Crystal record: Zr3Mo3C4Si2 (P-3m1)

This crystal was built from Ti3Mo3C4Si2 (P-3m1; itself made from Ta3AlC2 by substitution) by replacing Ti by Zr.

How was it computed?
VASP relaxed the cell in PBE, with PBE PAW potentials (C, Si, Zr_sv, Mo_sv), a 520 eV cutoff, Gaussian smearing of 0.1 eV. A copy was also relaxed with the machine-learned potential SevenNet-l3i5.

Computing times, on virtual CPUs of a shared server
Method | k-points | One run
PBE (VASP) | 12×12×2 | 2.9 min on 2 CPUs
r2SCAN+rVV10 (VASP) | 12×12×2 | 8.7 min on 6 CPUs
SevenNet-l3i5 | n/a | 1.1 s on 1 CPU
One run is the wall time to compute the 12-atom cell from scratch, at fixed geometry with those k-points, plus any analysis of its bands, orbitals and charges, which differs between methods.

The density of states is a broadened average over interpolated bands, and can be 20% or more from the value at the Fermi level itself. The formation energy's elemental references include diamond-cubic C.

Where are the atoms?
The crystal is trigonal (P-3m1). Its primitive cell in extended XYZ format, in Å:
12
Lattice="3.2139 0 0 -1.6069 2.7833 0 0 0 17.9726" pbc="T T T"
C 1.607 0.928 7.568
C 1.607 0.928 1.22
C 0 1.856 10.405
C 0 1.856 16.753
Si 0 0 4.623
Si 0 0 13.35
Zr 0 1.856 2.493
Zr 1.607 0.928 15.48
Zr 0 0 8.986
Mo 1.607 0.928 11.528
Mo 0 1.856 6.444
Mo 0 0 0

What is known of its stability?
At 0 K, SevenNet-l3i5 finds it unstable, with imaginary vibration in a supercell of 48 atoms (down to 67i cm⁻¹).

What does the calculation predict?
Method | Formation energy (eV/atom) | Volume per atom (Å³) | Bulk modulus (GPa) | Density of states within 0.4 eV of E_F (states/eV per atom)
PBE | −0.495 | 13.40 | n/a | 0.49
SevenNet-l3i5 | −0.477 | 13.47 | 199 | n/a

It has no band gap in PBE.